Relaxed structures: CuCNS

In CuCNS, one C atom in 8 was replaced by Zn or Se. All runs used one cell of 32 atoms, in which the atoms and the lattice relaxed.

CuCNS (P63mc), relaxed in SG4 (VASP):
{"group": "P6_3mc", "cell": {"a": 3.772, "c": 10.859}, "sites": [["C", "2b", "1/3", "2/3", 0.2802], ["Cu", "2b", "1/3", "2/3", 0], ["N", "2b", "1/3", "2/3", 0.1723], ["S", "2b", "1/3", "2/3", 0.4326]]}

CuCNS (P63mc), relaxed in r2SCAN+D4 (our DFT code):
{"group": "P6_3mc", "cell": {"a": 3.76, "c": 10.903}, "sites": [["C", "2b", "1/3", "2/3", 0.7203], ["Cu", "2b", "1/3", "2/3", 0.9993], ["N", "2b", "1/3", "2/3", 0.8271], ["S", "2b", "1/3", "2/3", 0.5682]]}

CuCNS (P63mc), relaxed in HISS (our DFT code):
{"group": "P6_3mc", "cell": {"a": 3.884, "c": 10.915}, "sites": [["C", "2b", "1/3", "2/3", 0.72], ["Cu", "2b", "1/3", "2/3", 0.0018], ["N", "2b", "1/3", "2/3", 0.825], ["S", "2b", "1/3", "2/3", 0.568]]}

Zn substituting for C in CuCNS (P63mc), 1 in 8, spin-polarized, relaxed in HSE06 (our DFT code):
{"group": "P3m1", "cell": {"a": 7.809, "c": 11.133}, "sites": [["C", "1c", "2/3", "1/3", 0.7784], ["C", "3d", 0.182, 0.364, 0.7783], ["C", "3d", 0.5016, 0.0031, 0.2786], ["Cu", "1a", 0, 0, 0.9774], ["Cu", "1c", "2/3", "1/3", 0.5001], ["Cu", "3d", 0.1702, 0.3403, 0.5014], ["Cu", "3d", 0.5007, 0.0013, 0.0006], ["N", "1a", 0, 0, 0.1389], ["N", "1c", "2/3", "1/3", 0.6744], ["N", "3d", 0.19, 0.38, 0.6751], ["N", "3d", 0.5019, 0.0038, 0.1745], ["S", "1a", 0, 0, 0.4895], ["S", "1c", "2/3", "1/3", 0.9284], ["S", "3d", 0.1698, 0.3396, 0.9272], ["S", "3d", 0.5004, 0.0009, 0.4281], ["Zn", "1a", 0, 0, 0.3022]]}

Zn substituting for C in CuCNS (P63mc), 1 in 8, spin-polarized, relaxed in PBEsol (our DFT code):
{"group": "P3m1", "cell": {"a": 7.536, "c": 11.012}, "sites": [["C", "1c", "2/3", "1/3", 0.7773], ["C", "3d", 0.1829, 0.3658, 0.7783], ["C", "3d", 0.5019, 0.0038, 0.2772], ["Cu", "1a", 0, 0, 0.9839], ["Cu", "1c", "2/3", "1/3", 0.5005], ["Cu", "3d", 0.173, 0.3461, 0.5023], ["Cu", "3d", 0.5005, 0.0009, 0.0008], ["N", "1a", 0, 0, 0.1441], ["N", "1c", "2/3", "1/3", 0.6707], ["N", "3d", 0.191, 0.382, 0.6724], ["N", "3d", 0.5021, 0.0042, 0.1706], ["S", "1a", 0, 0, 0.4936], ["S", "1c", "2/3", "1/3", 0.9291], ["S", "3d", 0.1694, 0.3389, 0.9289], ["S", "3d", 0.501, 0.0019, 0.4286], ["Zn", "1a", 0, 0, 0.3043]]}

Zn substituting for C in CuCNS (P63mc), 1 in 8, spin-polarized, relaxed in r2SCAN (our DFT code):
{"group": "P3m1", "cell": {"a": 7.607, "c": 11.078}, "sites": [["C", "1c", "2/3", "1/3", 0.7771], ["C", "3d", 0.1823, 0.3647, 0.778], ["C", "3d", 0.5018, 0.0036, 0.2774], ["Cu", "1a", 0, 0, 0.9833], ["Cu", "1c", "2/3", "1/3", 0.5009], ["Cu", "3d", 0.1725, 0.3451, 0.5026], ["Cu", "3d", 0.5007, 0.0014, 0.0013], ["N", "1a", 0, 0, 0.1434], ["N", "1c", "2/3", "1/3", 0.6719], ["N", "3d", 0.1912, 0.3824, 0.6736], ["N", "3d", 0.5021, 0.0042, 0.172], ["S", "1a", 0, 0, 0.4926], ["S", "1c", "2/3", "1/3", 0.9277], ["S", "3d", 0.1696, 0.3392, 0.9275], ["S", "3d", 0.5008, 0.0016, 0.4274], ["Zn", "1a", 0, 0, 0.3047]]}

Zn substituting for C in CuCNS (P63mc), 1 in 8, spin-polarized, relaxed in r2SCAN+D4 (our DFT code):
{"group": "P3m1", "cell": {"a": 7.547, "c": 11.063}, "sites": [["C", "1c", "2/3", "1/3", 0.7768], ["C", "3d", 0.1823, 0.3645, 0.7781], ["C", "3d", 0.5019, 0.0037, 0.277], ["Cu", "1a", 0, 0, 0.9843], ["Cu", "1c", "2/3", "1/3", 0.5009], ["Cu", "3d", 0.1732, 0.3464, 0.5028], ["Cu", "3d", 0.5007, 0.0015, 0.0012], ["N", "1a", 0, 0, 0.1444], ["N", "1c", "2/3", "1/3", 0.6715], ["N", "3d", 0.1915, 0.3831, 0.6736], ["N", "3d", 0.5021, 0.0043, 0.1715], ["S", "1a", 0, 0, 0.4936], ["S", "1c", "2/3", "1/3", 0.9274], ["S", "3d", 0.1694, 0.3389, 0.9275], ["S", "3d", 0.5009, 0.0018, 0.427], ["Zn", "1a", 0, 0, 0.3056]]}

Zn substituting for C in CuCNS (P63mc), 1 in 8, spin-polarized, relaxed in HISS (our DFT code):
{"group": "P3m1", "cell": {"a": 7.791, "c": 11.107}, "sites": [["C", "1c", "2/3", "1/3", 0.7786], ["C", "3d", 0.1823, 0.3647, 0.7783], ["C", "3d", 0.5016, 0.0031, 0.2786], ["Cu", "1a", 0, 0, 0.975], ["Cu", "1c", "2/3", "1/3", 0.5003], ["Cu", "3d", 0.1704, 0.3407, 0.5015], ["Cu", "3d", 0.5004, 0.0008, 0.0004], ["N", "1a", 0, 0, 0.1385], ["N", "1c", "2/3", "1/3", 0.6753], ["N", "3d", 0.1902, 0.3804, 0.6758], ["N", "3d", 0.5019, 0.0037, 0.1752], ["S", "1a", 0, 0, 0.4884], ["S", "1c", "2/3", "1/3", 0.9285], ["S", "3d", 0.1697, 0.3395, 0.927], ["S", "3d", 0.5005, 0.0009, 0.428], ["Zn", "1a", 0, 0, 0.3021]]}

Se substituting for C in CuCNS (P63mc), 1 in 8, relaxed in HSE06 (our DFT code):
32
Lattice="7.7755 0 0 -3.8877 6.7992 -0.0609 0 -0.1031 11.008" pbc="T T T"
Cu 3.874 2.34 0.015
Cu -1.952 5.729 -0.046
Cu 1.925 5.729 -0.046
N -0.014 2.805 1.775
N 3.874 2.275 1.947
N -1.953 5.654 1.882
N 1.926 5.654 1.882
Se -0.014 1.554 2.841
C -1.952 5.603 3.038
C 1.925 5.603 3.038
C 3.874 2.228 3.104
S -1.965 5.577 4.701
S 1.937 5.577 4.701
S 3.874 2.166 4.765
S -0.014 2.223 4.951
Cu -0.014 4.448 5.426
Cu 1.87 1.027 5.531
Cu 5.879 1.027 5.531
Cu 3.874 4.424 5.475
N 3.874 4.457 7.408
N -0.014 4.62 7.355
N 2.017 1.001 7.46
N 5.731 1.001 7.46
C -0.014 4.601 8.511
C 1.98 1.034 8.615
C 5.768 1.034 8.615
C 3.874 4.458 8.565
S -0.014 4.542 10.172
S 3.874 4.472 10.231
S 1.927 1.085 10.278
S 5.821 1.085 10.278
Cu -0.014 2.251 10.929

Se substituting for C in CuCNS (P63mc), 1 in 8, relaxed in PBEsol (our DFT code):
32
Lattice="7.4925 0 0 -3.7463 6.5889 -0.0511 0 -0.0842 10.9164" pbc="T T T"
Cu 3.733 2.236 0.024
Cu -1.894 5.541 -0.016
Cu 1.868 5.541 -0.016
N -0.013 2.768 1.732
N -1.883 5.478 1.848
N 1.857 5.478 1.848
N 3.733 2.198 1.894
Se -0.013 1.499 2.821
C -1.883 5.437 3.02
C 1.857 5.437 3.02
C 3.733 2.168 3.067
S 3.733 2.124 4.731
S -1.901 5.428 4.685
S 1.875 5.428 4.685
S -0.013 2.201 4.964
Cu -0.013 4.366 5.427
Cu 1.825 1.016 5.488
Cu 5.641 1.016 5.488
Cu 3.733 4.303 5.454
N 3.733 4.319 7.324
N -0.013 4.538 7.293
N 1.958 0.969 7.361
N 5.508 0.969 7.361
C 1.919 0.992 8.531
C 5.547 0.992 8.531
C 3.733 4.315 8.496
C -0.013 4.497 8.464
S -0.013 4.397 10.123
S 1.856 1.038 10.197
S 5.61 1.038 10.197
S 3.733 4.32 10.165
Cu -0.013 2.172 10.863

Se substituting for C in CuCNS (P63mc), 1 in 8, relaxed in r2SCAN (our DFT code):
32
Lattice="7.5586 0 0 -3.7793 6.6494 -0.072 0 -0.1192 10.97" pbc="T T T"
Cu 3.766 2.281 0.028
Cu -1.908 5.614 -0.031
Cu 1.882 5.614 -0.031
N -0.013 2.824 1.746
N 3.766 2.22 1.918
N -1.894 5.521 1.852
N 1.867 5.521 1.852
Se -0.013 1.527 2.791
C -1.893 5.461 3.015
C 1.866 5.461 3.015
C 3.766 2.17 3.083
S 3.766 2.108 4.743
S -1.912 5.436 4.676
S 1.885 5.436 4.676
S -0.013 2.164 4.955
Cu -0.013 4.335 5.425
Cu 1.834 0.991 5.523
Cu 5.698 0.991 5.523
Cu 3.766 4.315 5.47
N -0.013 4.542 7.31
N 1.975 0.951 7.415
N 5.557 0.951 7.415
N 3.766 4.338 7.36
C 3.766 4.333 8.525
C -0.013 4.511 8.474
C 1.931 0.982 8.578
C 5.601 0.982 8.578
S -0.013 4.433 10.13
S 1.868 1.035 10.24
S 5.664 1.035 10.24
S 3.766 4.342 10.19
Cu -0.013 2.203 10.916

Se substituting for C in CuCNS (P63mc), 1 in 8, relaxed in SG4 (VASP):
32
Lattice="7.5168 0 0 -3.7584 6.6171 -0.0372 0 -0.0628 10.9137" pbc="T T T"
Cu 3.745 2.246 0.023
Cu -1.899 5.559 -0.009
Cu 1.872 5.559 -0.009
N -0.013 2.758 1.741
N 3.745 2.211 1.899
N -1.892 5.507 1.862
N 1.866 5.507 1.862
Se -0.013 1.505 2.852
C -1.892 5.475 3.034
C 1.866 5.475 3.034
C 3.745 2.186 3.072
S 3.745 2.145 4.726
S -1.911 5.469 4.689
S 1.884 5.469 4.689
S -0.013 2.242 4.977
Cu -0.013 4.411 5.438
Cu 1.819 1.035 5.481
Cu 5.671 1.035 5.481
Cu 3.745 4.329 5.457
N 3.745 4.349 7.332
N -0.013 4.577 7.311
N 1.962 0.987 7.361
N 5.528 0.987 7.361
C 1.925 1.013 8.531
C 5.566 1.013 8.531
C 3.745 4.351 8.505
C -0.013 4.532 8.481
S -0.013 4.427 10.13
S 1.867 1.059 10.188
S 5.624 1.059 10.188
S 3.745 4.36 10.163
Cu -0.013 2.183 10.866

Se substituting for C in CuCNS (P63mc), 1 in 8, relaxed in r2SCAN+D4 (our DFT code):
32
Lattice="7.4976 0 0 -3.7488 6.5918 -0.0988 0 -0.1619 10.9462" pbc="T T T"
Cu -1.897 5.616 -0.052
Cu 1.871 5.616 -0.052
Cu 3.736 2.302 0.028
N -0.013 2.846 1.758
N -1.873 5.481 1.822
N 1.847 5.481 1.822
N 3.736 2.21 1.91
Se -0.013 1.497 2.737
C -1.873 5.381 2.983
C 1.847 5.381 2.983
C 3.736 2.123 3.073
S -1.892 5.318 4.639
S 1.866 5.318 4.639
S 3.736 2.023 4.728
S -0.013 2.055 4.916
Cu -0.013 4.216 5.386
Cu 3.736 4.22 5.442
Cu 1.832 0.912 5.514
Cu 5.639 0.912 5.514
N 3.736 4.266 7.325
N -0.013 4.443 7.263
N 1.959 0.903 7.4
N 5.512 0.903 7.4
C -0.013 4.44 8.426
C 3.736 4.272 8.49
C 1.912 0.953 8.561
C 5.559 0.953 8.561
S -0.013 4.402 10.082
S 1.846 1.03 10.22
S 5.626 1.03 10.22
S 3.736 4.297 10.152
Cu -0.013 2.215 10.895

Se substituting for C in CuCNS (P63mc), 1 in 8, relaxed in HISS (our DFT code):
32
Lattice="7.7602 0 0 -3.8801 6.7764 -0.0703 0 -0.1183 10.9778" pbc="T T T"
Cu -1.948 5.712 -0.059
Cu 1.921 5.712 -0.059
Cu 3.866 2.333 0.011
N -0.014 2.78 1.783
N 3.866 2.265 1.947
N -1.948 5.632 1.872
N 1.921 5.632 1.872
Se -0.014 1.539 2.834
C -1.948 5.579 3.018
C 1.92 5.579 3.018
C 3.866 2.214 3.093
S -1.96 5.552 4.676
S 1.933 5.552 4.676
S 3.866 2.152 4.75
S -0.014 2.199 4.915
Cu -0.014 4.428 5.393
Cu 3.866 4.408 5.449
Cu 1.875 1.018 5.519
Cu 5.858 1.018 5.519
N -0.014 4.578 7.328
N 2.009 0.992 7.449
N 5.724 0.992 7.449
N 3.866 4.436 7.386
C 3.866 4.433 8.533
C -0.014 4.563 8.473
C 1.974 1.021 8.594
C 5.759 1.021 8.594
S -0.014 4.512 10.13
S 3.866 4.442 10.194
S 1.921 1.07 10.252
S 5.812 1.07 10.252
Cu -0.014 2.243 10.891
